Relaxed structures: Sn6S2SeTe3

In Sn6S2SeTe3, every Se atom was replaced by O or Po. Each began in the structure of Sn6S2SeTe3, and the atoms and the lattice relaxed within its symmetry.

Sn6S2SeTe3 (C2/m), relaxed in PBEsol (VASP):
{"group": "C2/m", "cell": {"a": 7.423, "b": 12.864, "c": 7.363, "beta": 109.7}, "sites": [["S", "4h", 0, 0.1676, 0.5], ["Se", "2d", 0, 0.5, 0.5], ["Sn", "4i", 0.2342, 0, 0.7235], ["Sn", "8j", 0.2454, 0.3299, 0.726], ["Te", "2a", 0, 0, 0], ["Te", "4g", 0, 0.3364, 0]]}

Sn6S2OTe3 (C2/m), relaxed in PBEsol (VASP):
{"group": "C2/m", "cell": {"a": 7.231, "b": 12.627, "c": 7.116, "beta": 110.48}, "sites": [["O", "2d", 0, 0.5, 0.5], ["S", "4h", 0, 0.1596, 0.5], ["Sn", "4i", 0.2388, 0.5, 0.2818], ["Sn", "8j", 0.2182, 0.347, 0.7017], ["Te", "2a", 0, 0, 0], ["Te", "4g", 0, 0.3198, 0]]}

Sn6S2PoTe3 (C2/m), relaxed in PBEsol (VASP):
{"group": "C2/m", "cell": {"a": 7.508, "b": 13.06, "c": 7.498, "beta": 109.8}, "sites": [["Po", "2d", 0, 0.5, 0.5], ["S", "4h", 0, 0.1698, 0.5], ["Sn", "4i", 0.2199, 0, 0.7277], ["Sn", "8j", 0.2446, 0.178, 0.2655], ["Te", "2a", 0, 0, 0], ["Te", "4g", 0, 0.3433, 0]]}
